Relaxed structures: SiSn

The crystal structure of SiSn was changed from Pmma to wurtzite or rocksalt. The composition was held, and the atoms and the lattice relaxed within each structure's symmetry.

SiSn (Pmma), unstable to distortion according to a learned potential, relaxed in PBEsol (ABINIT):
{"group": "Pmma", "cell": {"a": 5.308, "b": 5.321, "c": 3.025}, "sites": [["Si", "2e", 0.25, 0, 0.0569], ["Sn", "2f", 0.25, 0.5, 0.3009]]}

SiSn (Pmma), unstable to distortion according to a learned potential, relaxed in LDA (GPAW):
{"group": "Pmma", "cell": {"a": 5.264, "b": 5.286, "c": 2.998}, "sites": [["Si", "2e", 0.25, 0, 0.0637], ["Sn", "2f", 0.25, 0.5, 0.3027]]}

SiSn (Fm-3m), relaxed in LDA (GPAW):
{"group": "Fm-3m", "cell": {"a": 5.539}, "sites": [["Si", "4b", 0, 0, 0.5], ["Sn", "4a", 0, 0, 0]]}
